Crystal record: SrPd4O8 (R-3m)

SrPd4O8 was built from BaNi4O8 (R-3m) by replacing Ni by Pd, then replacing Ba by Sr.

Structure relaxed by r2SCAN in our DFT code. Relaxed separately: the hybrid HSE06 (our DFT code) and the machine-learned potential MACE-MPA-0.

Computing times, on virtual CPUs of a shared AMD EPYC server
Method | k-points | One run
r2SCAN (our DFT code) | 6×6×6 | 57 s on 1 CPU
r2SCAN (VASP) | 6×6×6 | not given
v2-sregTM (VASP) | 6×6×6 | not given
r2SCAN (our DFT code, second run) | 6×6×6 | 32 s on 1 CPU
HISS+SOC (our DFT code) | 6×6×6 | 3.5 min on 16 CPUs
HSE06 (our DFT code) | 6×6×6 | 43 s on 8 CPUs
MACE-MPA-0 | n/a | under 1 s on 1 CPU
One run is the wall time to compute the 13-atom cell from scratch, at fixed geometry with those k-points, plus any analysis of its bands, orbitals and charges, which differs between methods.

A machine-learned potential finds that this structure, once disturbed, distorts and gains at least 17 meV per atom. HSE06 tends to make a metal's bands too wide and its moments too large, so a GGA is often nearer to measurement. The density of states is a broadened average over interpolated bands, and can be 20% or more from the value at the Fermi level itself.

Formation energy (eV/atom): r2SCAN gives −0.836, HSE06 gives −0.613, MACE-MPA-0 gives −0.929
Volume per atom (Å³): r2SCAN gives 15.08, HSE06 gives 15.06, MACE-MPA-0 gives 15.63
Density of states within 0.4 eV of E_F (states/eV per atom): r2SCAN gives 0.78, HSE06 gives 0.58

It has no band gap in r2SCAN, and the states at the Fermi level are mainly Pd d and O p. It has none in HSE06 either.

At 0 K, PBEsol in our DFT code finds a vibration that is very soft or unstable.

{"space_group": "R-3m (No. 166, hexagonal axes)", "abc_angstrom": [6.19, 6.19, 17.725], "angles": [90, 90, 120], "sites": [["O", "6c", 0, 0, 0.2234], ["O", "18h", 0.1577, 0.3154, 0.1087], ["Pd", "3b", 0, 0, 0.5], ["Pd", "9d", 0, 0.5, 0.5], ["Sr", "3a", 0, 0, 0]]}